Relaxed structures: In2Al2PSb3

In In2Al2PSb3, one P atom in 4 was replaced by Si or Ge. All runs used one cell of 32 atoms, in which the atoms and the lattice relaxed.

In2Al2PSb3 (R3m), relaxed in r2SCAN (VASP):
{"group": "R3m", "cell": {"a": 4.373, "c": 43.217}, "sites": [["Al", "3a", 0, 0, 0.5047], ["Al", "3a", 0, 0, 0.9986], ["In", "3a", 0, 0, 0.2446], ["In", "3a", 0, 0, 0.7509], ["P", "3a", 0, 0, 0.1852], ["Sb", "3a", 0, 0, 0.4432], ["Sb", "3a", 0, 0, 0.6856], ["Sb", "3a", 0, 0, 0.9371]]}

In2Al2PSb3 (R3m), relaxed in PBEsol (VASP):
{"group": "R3m", "cell": {"a": 4.356, "c": 43.037}, "sites": [["Al", "3a", 0, 0, 0.0014], ["Al", "3a", 0, 0, 0.4949], ["In", "3a", 0, 0, 0.249], ["In", "3a", 0, 0, 0.7557], ["P", "3a", 0, 0, 0.815], ["Sb", "3a", 0, 0, 0.0631], ["Sb", "3a", 0, 0, 0.3142], ["Sb", "3a", 0, 0, 0.5567]]}

Si substituting for P in In2Al2PSb3 (R3m), 1 in 4, relaxed in r2SCAN (VASP):
{"group": "R3m", "cell": {"a": 8.702, "c": 43.659}, "sites": [["Al", "3a", 0, 0, 0.0016], ["Al", "3a", 0, 0, 0.495], ["Al", "9b", 0.001, 0.5005, 0.4945], ["Al", "9b", 0.167, 0.3339, 0.3347], ["In", "3a", 0, 0, 0.2511], ["In", "3a", 0, 0, 0.7576], ["In", "9b", 0.1678, 0.3356, 0.0894], ["In", "9b", 0.168, 0.3361, 0.5823], ["P", "9b", 0.0009, 0.5004, 0.8148], ["Sb", "3a", 0, 0, 0.0628], ["Sb", "3a", 0, 0, 0.315], ["Sb", "3a", 0, 0, 0.5565], ["Sb", "9b", 0.1669, 0.3338, 0.6472], ["Sb", "9b", 0.1682, 0.3363, 0.3955], ["Sb", "9b", 0.1694, 0.3388, 0.8897], ["Si", "3a", 0, 0, 0.816]]}

Si substituting for P in In2Al2PSb3 (R3m), 1 in 4, relaxed in PBEsol (VASP):
{"group": "R3m", "cell": {"a": 8.666, "c": 43.464}, "sites": [["Al", "3a", 0, 0, 0.5052], ["Al", "3a", 0, 0, 0.9983], ["Al", "9b", 0.0003, 0.5001, 0.5058], ["Al", "9b", 0.0016, 0.5008, 0.9986], ["In", "3a", 0, 0, 0.2418], ["In", "3a", 0, 0, 0.7483], ["In", "9b", 0.0027, 0.5014, 0.2439], ["In", "9b", 0.0035, 0.5017, 0.7513], ["P", "9b", 0.1671, 0.3343, 0.5184], ["Sb", "3a", 0, 0, 0.4436], ["Sb", "3a", 0, 0, 0.6846], ["Sb", "3a", 0, 0, 0.937], ["Sb", "9b", 0.0007, 0.5004, 0.6865], ["Sb", "9b", 0.0043, 0.5021, 0.9376], ["Sb", "9b", 0.0071, 0.5035, 0.4438], ["Si", "3a", 0, 0, 0.1833]]}

Ge substituting for P in In2Al2PSb3 (R3m), 1 in 4, relaxed in r2SCAN (VASP):
{"group": "R3m", "cell": {"a": 8.709, "c": 43.669}, "sites": [["Al", "3a", 0, 0, 0.0015], ["Al", "3a", 0, 0, 0.495], ["Al", "9b", 0.167, 0.334, 0.3347], ["Al", "9b", 0.1677, 0.3353, 0.828], ["Ge", "3a", 0, 0, 0.8167], ["In", "3a", 0, 0, 0.2514], ["In", "3a", 0, 0, 0.7575], ["In", "9b", 0.1678, 0.3356, 0.0893], ["In", "9b", 0.1681, 0.3362, 0.5822], ["P", "9b", 0.0011, 0.5005, 0.8147], ["Sb", "3a", 0, 0, 0.0628], ["Sb", "3a", 0, 0, 0.3152], ["Sb", "3a", 0, 0, 0.5565], ["Sb", "9b", 0.1669, 0.3337, 0.6471], ["Sb", "9b", 0.1682, 0.3364, 0.3954], ["Sb", "9b", 0.1697, 0.3395, 0.8897]]}

Ge substituting for P in In2Al2PSb3 (R3m), 1 in 4, relaxed in PBEsol (VASP):
{"group": "R3m", "cell": {"a": 8.673, "c": 43.479}, "sites": [["Al", "3a", 0, 0, 0.0015], ["Al", "3a", 0, 0, 0.4948], ["Al", "9b", 0.1676, 0.3353, 0.3347], ["Al", "9b", 0.1684, 0.3368, 0.8277], ["Ge", "3a", 0, 0, 0.8177], ["In", "3a", 0, 0, 0.252], ["In", "3a", 0, 0, 0.7583], ["In", "9b", 0.1681, 0.3361, 0.0893], ["In", "9b", 0.1685, 0.3369, 0.5819], ["P", "9b", 0.001, 0.5005, 0.8147], ["Sb", "3a", 0, 0, 0.0629], ["Sb", "3a", 0, 0, 0.3156], ["Sb", "3a", 0, 0, 0.5564], ["Sb", "9b", 0.167, 0.3341, 0.6467], ["Sb", "9b", 0.169, 0.338, 0.3956], ["Sb", "9b", 0.1707, 0.3414, 0.8896]]}
